Computed properties of FeCoNi2 (Cmmm)

The starting structure is that of Fe (Im-3m), with 1/2 of the Fe replaced by Ni and 1/4 of the Fe replaced by Co in one ordered arrangement.

PBEsol: plane-wave DFT (Quantum ESPRESSO), gave the structure
PET-OMat-S: machine-learned potential, relaxed for itself

Computing times, on virtual CPUs of a shared server
Method | k-points | One run
PBEsol (Quantum ESPRESSO) | 9×9×15 | 3.8 min on 8 CPUs
PET-OMat-S | n/a | under 1 s on 1 CPU
One run is the wall time to compute the 4-atom cell from scratch, at fixed geometry with those k-points, plus any analysis of its bands, orbitals and charges, which differs between methods.

The Fermi velocity is from interpolated bands, which at times puts it 10 to 20% too low. The density of states is a broadened average over interpolated bands, and can be 20% or more from the value at the Fermi level itself. The spins were started parallel, and another order may lie lower.

data_FeCoNi2
_symmetry_space_group_name_H-M 'Cmmm'
_symmetry_Int_Tables_number 65
_cell_length_a 4.888
_cell_length_b 7.101
_cell_length_c 2.445
_cell_angle_alpha 90
_cell_angle_beta 90
_cell_angle_gamma 90
loop_
_atom_site_label
_atom_site_fract_x
_atom_site_fract_y
_atom_site_fract_z
Fe1 0 0 0
Co1 0 0.5 0
Ni1 0.25 0.25 0.5

At 0 K, PET-OMat-S finds no imaginary vibration in a supercell of 64 atoms.

Property | Method and value
Formation energy (eV/atom) | PBEsol gives −0.042, PET-OMat-S gives −0.042
Spin moment per atom (μB) | PBEsol gives 1.43
Volume per atom (Å³) | PBEsol gives 10.61, PET-OMat-S gives 11.02
Bulk modulus (GPa) | PET-OMat-S gives 177
Density of states at E_F (states/eV per atom) | PBEsol gives 0.79
Mean Fermi velocity (10⁵ m/s) | PBEsol gives 3.2

It has no band gap in PBEsol, and the states at the Fermi level are mainly Ni d, Co d and Fe d.